Relaxed structures: ZnO

In ZnO, a fraction x of the O atoms was replaced by S. Every composition used one cell of 8 atoms with 4 of these sites, and the atoms and the lattice relaxed.

Zn4SO3 (P3m1), relaxed in PBEsol (Quantum ESPRESSO):
{"group": "P3m1", "cell": {"a": 3.367, "c": 10.944}, "sites": [["O", "1a", 0, 0, 0.9412], ["O", "1c", "2/3", "1/3", 0.1709], ["O", "1c", "2/3", "1/3", 0.7107], ["S", "1a", 0, 0, 0.4335], ["Zn", "1a", 0, 0, 0.2215], ["Zn", "1a", 0, 0, 0.761], ["Zn", "1c", "2/3", "1/3", 0.5317], ["Zn", "1c", "2/3", "1/3", 0.9903]]}

Zn2SO (P3m1), relaxed in PBEsol (Quantum ESPRESSO):
{"group": "P3m1", "cell": {"a": 3.509, "c": 5.738}, "sites": [["O", "1c", "2/3", "1/3", 0.3803], ["S", "1a", 0, 0, 0.8716], ["Zn", "1a", 0, 0, 0.4696], ["Zn", "1c", "2/3", "1/3", 0.039]]}

Zn4S3O (P3m1), relaxed in PBEsol (Quantum ESPRESSO):
{"group": "P3m1", "cell": {"a": 3.66, "c": 11.889}, "sites": [["O", "1b", "1/3", "2/3", 0.6899], ["S", "1b", "1/3", "2/3", 0.1879], ["S", "1c", "2/3", "1/3", 0.4537], ["S", "1c", "2/3", "1/3", 0.9224], ["Zn", "1b", "1/3", "2/3", 0.5256], ["Zn", "1b", "1/3", "2/3", 0.9936], ["Zn", "1c", "2/3", "1/3", 0.2595], ["Zn", "1c", "2/3", "1/3", 0.7281]]}
